Relaxed structures: Hf2GeSiTe2

One point defect at a time was put into Hf2GeSiTe2: Ge-on-Si antisite; Si-on-Te antisite; O interstitial. The perfect cell has 24 atoms. Its lattice was held, and the atoms relaxed.

Hf2GeSiTe2 (P-4m2), relaxed in PBEsol:
{"group": "P-4m2", "cell": {"a": 3.692, "c": 9.282}, "sites": [["Ge", "1a", 0, 0, 0], ["Hf", "2g", 0, 0.5, 0.7739], ["Si", "1b", 0.5, 0.5, 0], ["Te", "2g", 0, 0.5, 0.362]]}

A neutral Ge-on-Si antisite in Hf2GeSiTe2 (P-4m2), 24-atom cell, relaxed in PBEsol:
{"group": "I-4m2", "cell": {"a": 7.385, "c": 18.564}, "sites": [["Ge", "2a", 0, 0, 0], ["Ge", "8g", 0.2472, 0.2472, 0.5], ["Hf", "8i", 0, 0.2502, 0.6132], ["Hf", "8i", 0, 0.2522, 0.1135], ["Si", "2b", 0, 0, 0.5], ["Si", "4f", 0, 0.5, 0.0001], ["Te", "8i", 0, 0.2494, 0.3184], ["Te", "8i", 0, 0.2495, 0.8192]]}

A neutral Si-on-Te antisite in Hf2GeSiTe2 (P-4m2), 24-atom cell, relaxed in PBEsol:
24
Lattice="0 7.385 0 -7.385 0 0 3.6925 3.6925 9.2819" pbc="T T T"
Si -5.543 1.846 0.011
Si -1.842 1.846 0.011
Ge 0 3.693 0.005
Ge 0 7.384 0.005
Ge -3.692 3.682 0.052
Si -5.545 5.539 0.05
Si -1.84 5.539 0.05
Ge -3.692 7.395 0.052
Hf -5.558 3.675 2.157
Hf -1.827 3.675 2.157
Hf -5.558 7.402 2.157
Hf -1.827 7.402 2.157
Si 0 1.846 2.724
Te -3.692 1.846 3.412
Te -3.692 5.539 3.422
Te 0 5.539 3.41
Te -1.816 3.664 5.901
Te 1.816 3.664 5.901
Te -1.816 7.414 5.901
Te 1.816 7.414 5.901
Hf -3.692 5.539 7.17
Hf 0 5.539 7.203
Hf -3.692 9.231 7.196
Hf 0 9.231 7.247

A neutral O interstitial in Hf2GeSiTe2 (P-4m2), 24-atom cell, relaxed in PBEsol:
25
Lattice="0 7.385 0 -7.385 0 0 3.6925 3.6925 9.2819" pbc="T T T"
Si -5.539 5.539 0.038
Si -1.846 1.846 0.05
Ge -3.656 3.715 0.076
Ge -0.037 3.715 0.076
Si -1.846 5.539 0.091
Ge -3.656 7.362 0.076
Ge -0.037 7.362 0.076
Si -5.539 1.846 0.391
Hf -5.539 3.747 2.156
Hf -1.846 3.703 2.189
Hf -5.539 7.33 2.156
Hf -1.846 7.374 2.189
Te -3.725 1.846 3.364
Te 0.032 1.846 3.364
Te -3.687 5.539 3.451
Te -0.005 5.539 3.451
Te -1.846 3.631 5.813
Te -1.846 7.447 5.813
Te 1.846 3.652 5.948
Te 1.846 7.425 5.948
Hf -3.739 5.539 7.174
Hf 0.047 5.539 7.174
Hf -3.662 9.231 7.229
Hf -0.031 9.231 7.229
O -1.846 5.539 8.016
